Relaxed structures: Cd2Zn3S4Se

Films of Cd2Zn3S4Se with (11-20) faces were cut to different thicknesses. Each has the bulk's composition, and bare surfaces. Indices refer to the conventional cell of the ordered crystal (R3m). The in-plane lattice was held at the bulk's, and all atoms relaxed.

Cd2Zn3S4Se (R3m), relaxed in PBE (VASP):
{"group": "R3m", "cell": {"a": 4.019, "c": 49.69}, "sites": [["Cd", "3a", 0, 0, 0.4692], ["Cd", "3a", 0, 0, 0.731], ["S", "3a", 0, 0, 0.0444], ["S", "3a", 0, 0, 0.3163], ["S", "3a", 0, 0, 0.5208], ["S", "3a", 0, 0, 0.7823], ["Se", "3a", 0, 0, 0.9182], ["Zn", "3a", 0, 0, 0.2689], ["Zn", "3a", 0, 0, 0.8683], ["Zn", "3a", 0, 0, 0.9972]]}

The (11-20) surface of Cd2Zn3S4Se (R3m), 4.0 Å film, relaxed in PBE (VASP):
20
Lattice="16.7251 0 0 -0.9657 6.8937 0 0 0 15.0095" pbc="T T F"
S 5.396 1.92 6.201
S 1.669 3.742 6.231
Se 12.112 2.826 6.267
S 9.195 0.244 6.533
S 14.999 5.42 6.57
Cd 3.074 1.884 7.112
Zn -0.432 3.609 7.099
Zn 9.935 2.315 7.156
Cd 6.814 0.171 7.265
Zn 12.899 4.869 7.273
Zn 13.382 1.422 7.736
Cd 6.331 3.618 7.744
Zn 0.051 0.163 7.91
Cd 2.591 5.331 7.897
Zn 9.452 5.762 7.853
S 15.482 1.973 8.44
S 8.712 3.69 8.477
Se 11.629 6.273 8.743
S 2.152 0.295 8.779
S 4.913 5.366 8.808

The (11-20) surface of Cd2Zn3S4Se (R3m), 6.0 Å film, relaxed in PBE (VASP):
30
Lattice="16.7251 0 0 -0.9657 6.8937 0 0 0 17.0189" pbc="T T F"
S 5.507 2.101 6.234
Se 12.24 2.69 6.325
S 1.706 3.903 6.268
S 9.326 0.036 6.504
S 15.019 5.619 6.528
Cd 3.084 1.896 6.747
Cd 6.866 0.121 6.788
Zn -0.449 3.748 6.945
Zn 12.901 4.905 6.943
Zn 9.986 2.183 6.976
S 2.142 0.341 8.509
Zn 13.141 1.87 8.509
S 15.526 2.151 8.509
Cd 6.178 3.121 8.509
S 8.789 3.509 8.509
Cd 2.402 4.984 8.509
S 4.96 5.389 8.509
Zn 9.116 5.927 8.509
Se 11.623 6.282 8.509
Zn 15.531 6.811 8.509
Zn 9.986 2.183 10.043
Zn -0.449 3.748 10.074
Zn 12.901 4.905 10.076
Cd 6.866 0.121 10.23
Cd 3.084 1.896 10.272
S 9.326 0.036 10.515
S 15.019 5.619 10.491
Se 12.24 2.69 10.693
S 5.507 2.101 10.784
S 1.706 3.903 10.751

The (11-20) surface of Cd2Zn3S4Se (R3m), 8.0 Å film, relaxed in PBE (VASP):
40
Lattice="16.7251 0 0 -0.9657 6.8937 0 0 0 19.0284" pbc="T T F"
S 5.493 2.043 6.123
S 1.688 3.836 6.179
Se 12.223 2.749 6.275
S 9.34 0.115 6.56
S 15.038 5.571 6.593
Cd 3.104 1.891 6.809
Cd 6.888 0.163 6.916
Zn -0.415 3.711 7.024
Zn 10.023 2.242 7.089
Zn 12.923 4.892 7.076
Zn 13.191 1.835 8.345
Cd 6.223 3.193 8.263
Cd 2.454 5.023 8.286
S 15.544 2.131 8.54
S 8.786 3.563 8.543
Zn 9.177 5.949 8.466
Zn 15.602 6.838 8.458
S 2.186 0.344 8.558
S 4.986 5.406 8.568
Se 11.663 6.292 8.602
Se 12.146 2.845 10.427
S 9.269 0.116 10.485
S 5.468 1.959 10.461
S 1.703 3.79 10.471
S 15.061 5.578 10.488
Zn 9.66 2.502 10.562
Zn 16.085 3.391 10.571
Cd 2.937 1.576 10.743
Zn 12.708 5.282 10.683
Cd 5.74 6.64 10.765
Zn 9.54 5.689 11.939
Zn 0.068 0.264 12.004
Zn 13.406 1.445 11.952
Cd 6.405 3.61 12.113
Cd 2.621 5.338 12.219
S 15.521 2.124 12.436
S 8.858 3.562 12.468
S 2.171 0.39 12.849
Se 11.74 6.196 12.753
S 5.01 5.49 12.906
